Relaxed structures: Ge2C

One point defect at a time was put into Ge2C: Ge interstitial; O interstitial. The perfect cell has 30 atoms. Its lattice was held, and the atoms relaxed.

A neutral Ge interstitial in Ge2C (I41/amd), 30-atom cell, relaxed in r2SCAN:
31
Lattice="-6.9601 3.4801 0 -3.4801 -6.9601 0 5.2201 1.74 7.5331" pbc="T T T"
C -1.545 -1.786 0.038
C -8.516 -1.675 0.021
C -5.111 -1.735 0.137
Ge -3.278 -5.134 1.097
Ge -3.191 -1.695 1.141
Ge -6.703 1.633 1.149
Ge -3.17 1.679 1.066
Ge -6.856 -1.723 1.223
C -2.996 -0.001 2.08
Ge -4.857 0.096 2.394
Ge 0.437 0.005 2.547
Ge -6.81 -3.554 2.723
Ge -3.48 -3.414 2.767
Ge -0.355 -3.479 2.89
Ge -1.7 -0.018 3.539
C -5.157 -3.329 3.82
C 1.962 -0.065 3.817
C -1.949 -3.652 3.997
C -5.646 0.041 4.121
Ge -1.665 1.953 4.91
Ge -1.729 -1.935 4.993
Ge -5.189 -1.676 4.966
Ge 1.77 -1.706 4.977
Ge 1.792 1.584 4.965
Ge -3.418 -1.701 6.534
Ge 0.068 -1.688 6.536
Ge 0.072 1.686 6.511
Ge 3.571 1.693 6.534
Ge -3.367 1.756 6.466
C 0.239 -3.463 7.522
C 0.215 3.461 7.515

A neutral Ge interstitial in Ge2C (I41/amd), 30-atom cell, relaxed in PBEsol:
31
Lattice="-6.9351 3.4675 0 -3.4675 -6.9351 0 5.2013 1.7338 7.554" pbc="T T T"
C -1.499 -1.793 0.043
C -8.47 -1.657 0.029
C -5.071 -1.747 0.145
Ge -3.258 -5.097 1.097
Ge -3.157 -1.702 1.14
Ge -6.631 1.612 1.143
Ge -3.155 1.689 1.055
Ge -6.811 -1.687 1.245
C -3.003 0.008 2.05
Ge -4.882 0.06 2.365
Ge 0.442 0.006 2.545
Ge -6.793 -3.537 2.733
Ge -3.48 -3.396 2.794
Ge -0.417 -3.434 2.939
Ge -1.715 -0.023 3.511
C -5.155 -3.313 3.838
C 1.949 -0.07 3.828
C -1.99 -3.661 4.061
C -5.653 0.047 4.118
Ge -1.65 1.94 4.907
Ge -1.732 -1.923 4.998
Ge -5.173 -1.658 4.958
Ge 1.767 -1.709 4.967
Ge 1.783 1.553 4.99
Ge -3.347 1.746 6.488
Ge -3.41 -1.677 6.573
Ge 0.076 -1.683 6.56
Ge 0.073 1.672 6.56
Ge 3.573 1.681 6.578
C 0.253 -3.451 7.535
C 0.249 3.465 7.52

A neutral O interstitial in Ge2C (I41/amd), 30-atom cell, relaxed in r2SCAN:
31
Lattice="-6.9601 3.4801 0 -3.4801 -6.9601 0 5.2201 1.74 7.5331" pbc="T T T"
Ge -6.973 1.736 0.76
Ge -3.479 -5.184 0.961
Ge -3.481 -1.759 1.067
Ge -6.963 -1.569 1.117
Ge -3.489 1.789 1.066
O 0.016 0 1.445
Ge -3.49 -3.553 2.689
Ge -6.957 -3.387 2.656
Ge -3.469 0.022 2.665
Ge -6.972 0.315 2.691
Ge 0.016 -0.463 3.254
C -5.221 -3.415 3.741
C -1.772 -3.377 3.741
C -5.212 0.08 3.733
C -1.826 0.119 3.843
C 1.86 0.105 3.844
Ge -5.223 -1.659 4.808
Ge 1.78 1.851 4.808
Ge -1.779 -1.67 4.882
Ge 1.767 -1.704 4.878
Ge -1.757 1.841 4.854
Ge -3.492 -1.659 6.419
Ge -0.012 -1.647 6.439
Ge -3.478 1.789 6.414
Ge 0.042 1.776 6.366
Ge 3.462 1.849 6.392
C 3.414 0.066 7.419
C 0.04 3.52 7.412
C -0.006 -3.39 7.503
C -3.464 0.086 7.512
C -0.006 0.091 7.529

A neutral O interstitial in Ge2C (I41/amd), 30-atom cell, relaxed in PBEsol:
31
Lattice="-6.9351 3.4675 0 -3.4675 -6.9351 0 5.2013 1.7338 7.554" pbc="T T T"
Ge -6.951 1.704 0.752
Ge -3.473 -5.151 0.961
Ge -3.475 -1.762 1.06
Ge -6.94 -1.541 1.111
Ge -3.479 1.785 1.061
O 0.021 -0.004 1.441
Ge -3.48 -3.543 2.709
Ge -6.931 -3.365 2.663
Ge -0.014 -3.132 2.722
Ge -3.463 0.017 2.673
Ge 0.014 -0.459 3.257
C -5.193 0.078 3.747
C -5.206 -3.401 3.753
C -1.769 -3.363 3.759
C -1.83 0.113 3.853
C 1.859 0.098 3.856
Ge -5.197 -1.654 4.813
Ge 1.786 1.842 4.809
Ge -1.779 -1.662 4.892
Ge 1.773 -1.699 4.883
Ge -1.745 1.833 4.854
Ge -3.455 1.78 6.445
Ge 0.052 1.764 6.389
Ge 3.457 1.842 6.426
Ge -3.479 -1.654 6.46
Ge -0.008 -1.638 6.462
C 3.392 0.064 7.437
C 0.043 3.498 7.429
C -0.013 -3.374 7.521
C -3.454 0.087 7.535
C -0.01 0.089 7.546
